Relaxed structures: GeSn5N8

Biaxial strain was applied to GeSn5N8 in the (001) plane. Positive strain is tensile. The atoms and the rest of the lattice relaxed, so that the only stress is the imposed one.

GeSn5N8 (Pm), +1% biaxial strain in the (001) plane, relaxed in PBE:
{"group": "Pm", "cell": {"a": 8.772, "b": 3.443, "c": 8.783, "beta": 119.92}, "sites": [["Ge", "1b", 0.7569, 0.5, 0.5879], ["N", "1a", 0.3367, 0, 0.0128], ["N", "1a", 0.3395, 0, 0.6706], ["N", "1a", 0.6908, 0, 0.6502], ["N", "1a", 0.9858, 0, 0.3454], ["N", "1b", 0.0033, 0.5, 0.6939], ["N", "1b", 0.2796, 0.5, 0.303], ["N", "1b", 0.6666, 0.5, 0.3466], ["N", "1b", 0.6899, 0.5, 0.9851], ["Sn", "1a", 0.1509, 0, 0.745], ["Sn", "1a", 0.2471, 0, 0.4072], ["Sn", "1a", 0.6065, 0, 0.8373], ["Sn", "1b", 0.4051, 0.5, 0.1588], ["Sn", "1b", 0.8413, 0.5, 0.2563]]}

GeSn5N8 (Pm), +2% biaxial strain in the (001) plane, relaxed in PBE:
{"group": "Pm", "cell": {"a": 8.733, "b": 3.477, "c": 8.744, "beta": 118.96}, "sites": [["Ge", "1b", 0.5882, 0.5, 0.7584], ["N", "1a", 0.0179, 0, 0.3352], ["N", "1a", 0.3291, 0, 0.9826], ["N", "1a", 0.6525, 0, 0.6943], ["N", "1a", 0.6703, 0, 0.3356], ["N", "1b", 0.3129, 0.5, 0.2899], ["N", "1b", 0.3472, 0.5, 0.6706], ["N", "1b", 0.6941, 0.5, 0.0042], ["N", "1b", 0.9812, 0.5, 0.6773], ["Sn", "1a", 0.4074, 0, 0.2469], ["Sn", "1a", 0.7525, 0, 0.1513], ["Sn", "1a", 0.8347, 0, 0.6011], ["Sn", "1b", 0.162, 0.5, 0.4107], ["Sn", "1b", 0.25, 0.5, 0.842]]}

GeSn5N8 (Pm), +3% biaxial strain in the (001) plane, relaxed in PBE:
{"group": "Pm", "cell": {"a": 8.66, "b": 3.511, "c": 8.713, "beta": 117.89}, "sites": [["Ge", "1b", 0.5895, 0.5, 0.7596], ["N", "1a", 0.0235, 0, 0.3326], ["N", "1a", 0.3066, 0, 0.9803], ["N", "1a", 0.6566, 0, 0.6985], ["N", "1a", 0.6694, 0, 0.3302], ["N", "1b", 0.3262, 0.5, 0.3051], ["N", "1b", 0.3484, 0.5, 0.6758], ["N", "1b", 0.6952, 0.5, 0.0046], ["N", "1b", 0.9786, 0.5, 0.6616], ["Sn", "1a", 0.4066, 0, 0.2468], ["Sn", "1a", 0.7602, 0, 0.1503], ["Sn", "1a", 0.8322, 0, 0.594], ["Sn", "1b", 0.1645, 0.5, 0.4176], ["Sn", "1b", 0.2426, 0.5, 0.843]]}

GeSn5N8 (Pm), +3% biaxial strain in the (001) plane, other dimensions held, relaxed in PBE:
{"group": "Pm", "cell": {"a": 8.866, "b": 3.511, "c": 8.886, "beta": 119.36}, "sites": [["Ge", "1b", 0.7637, 0.5, 0.5876], ["N", "1a", 0.3304, 0, 0.0256], ["N", "1a", 0.3347, 0, 0.671], ["N", "1a", 0.7021, 0, 0.6543], ["N", "1a", 0.9752, 0, 0.3146], ["N", "1b", 0.0088, 0.5, 0.691], ["N", "1b", 0.2975, 0.5, 0.3265], ["N", "1b", 0.671, 0.5, 0.3467], ["N", "1b", 0.6736, 0.5, 0.9744], ["Sn", "1a", 0.1568, 0, 0.7593], ["Sn", "1a", 0.2404, 0, 0.4084], ["Sn", "1a", 0.6024, 0, 0.8287], ["Sn", "1b", 0.4083, 0.5, 0.1695], ["Sn", "1b", 0.8351, 0.5, 0.2425]]}
